Relaxed structures: Sr2Sn

Hydrostatic pressure was applied to Sr2Sn. The atoms and the lattice relaxed at each pressure.

Sr2Sn (Fm-3m), at 2 GPa, relaxed in r2SCAN (VASP):
{"group": "Fm-3m", "cell": {"a": 7.839}, "sites": [["Sn", "4a", 0, 0, 0], ["Sr", "8c", 0.25, 0.25, 0.25]]}

Sr2Sn (Fm-3m), at 2 GPa, relaxed in PBEsol (Quantum ESPRESSO):
{"group": "Fm-3m", "cell": {"a": 7.743}, "sites": [["Sn", "4a", 0, 0, 0], ["Sr", "8c", 0.25, 0.25, 0.25]]}

Sr2Sn (Fm-3m), at 4 GPa, relaxed in r2SCAN (VASP):
{"group": "Fm-3m", "cell": {"a": 7.704}, "sites": [["Sn", "4a", 0, 0, 0], ["Sr", "8c", 0.25, 0.25, 0.25]]}

Sr2Sn (Fm-3m), at 4 GPa, relaxed in PBEsol (Quantum ESPRESSO):
{"group": "Fm-3m", "cell": {"a": 7.609}, "sites": [["Sn", "4a", 0, 0, 0], ["Sr", "8c", 0.25, 0.25, 0.25]]}

Sr2Sn (Fm-3m), at 8 GPa, relaxed in r2SCAN (VASP):
{"group": "Fm-3m", "cell": {"a": 7.495}, "sites": [["Sn", "4a", 0, 0, 0], ["Sr", "8c", 0.25, 0.25, 0.25]]}

Sr2Sn (Fm-3m), at 8 GPa, relaxed in PBEsol (Quantum ESPRESSO):
{"group": "Fm-3m", "cell": {"a": 7.404}, "sites": [["Sn", "4a", 0, 0, 0], ["Sr", "8c", 0.25, 0.25, 0.25]]}
